Computed properties of W4Se3STe4 (Cm)

W4Se3STe4 was modelled from MoSeTe (Pm; itself made from MoSe2 by substitution) by replacing Mo by W, then replacing 25% of the Se by S in an ordered pattern.

We optimised the atoms and lattice with plane-wave r2SCAN+D3(BJ) in our DFT code, keeping the symmetry. For comparison we relaxed it with the hybrid HSE06+D3(BJ) (our DFT code) and rVV10 (our DFT code).

Computing times, on virtual CPUs of a shared AMD EPYC server
Method | k-points | One run
r2SCAN+D3(BJ) (our DFT code) | 4×4×4 | 1.9 min on 1 CPU
rVV10 (our DFT code) | 4×4×4 | 83 s on 1 CPU
SCAN (VASP) | 4×4×4 | not given
HSE06+D3(BJ) (our DFT code) | 3×3×3 | 82 s on 2 CPUs
One run is the wall time to compute the 12-atom cell from scratch, at fixed geometry with those k-points, plus any analysis of its bands, orbitals and charges, which differs between methods. Semilocal runs correct the energies, forces and stresses of HSE06+D3(BJ) (our DFT code) for a coarse k-mesh, and a single run's time leaves them out.

Spin-orbit coupling is left out of the properties listed below, though the crystal holds Te and W. The formation energy's elemental references include the S8 molecule. HSE06+D3(BJ) (our DFT code): In tests on layered crystals, this functional made a layer's own lattice about 1% too small, and put the layers about 3% too close. The HSE06+D3(BJ) k-mesh is coarse, which can put its gap about 0.05 eV off.

Monoclinic, Cm (No. 8), with a = 11.709 Å, b = 6.789 Å, c = 8.208 Å, β = 121.3°
S 2a (0.2570, 0, 0.792)
Se 2a (0.7496, 0, 0.769), 4b (0.1647, 0.250, 0.226)
W 2a (0.6666, 0, 0.998), 2a (0.1687, 0, 0.998), 4b (0.4144, 0.246, 0.998)
Te 2a (0.9316, 0, 0.266), 2a (0.4329, 0, 0.272), 4b (0.4851, 0.250, 0.731)

At 0 K, r2SCAN+D3(BJ) finds no imaginary vibration at the zone centre.

Property | Method and value
Band gap (eV) | r2SCAN+D3(BJ) gives 1.12, HSE06+D3(BJ) gives 1.23, rVV10 gives 0.90
Formation energy (eV/atom) | r2SCAN+D3(BJ) gives −0.373, HSE06+D3(BJ) gives −0.399, rVV10 gives −0.248
Volume per atom (Å³) | r2SCAN+D3(BJ) gives 23.23, HSE06+D3(BJ) gives 21.19, rVV10 gives 24.15
Bulk modulus (GPa) | HSE06+D3(BJ) gives 63, rVV10 gives 43

In r2SCAN+D3(BJ) the gap is indirect; the valence edge is mainly W d; the conduction edge is mainly W d.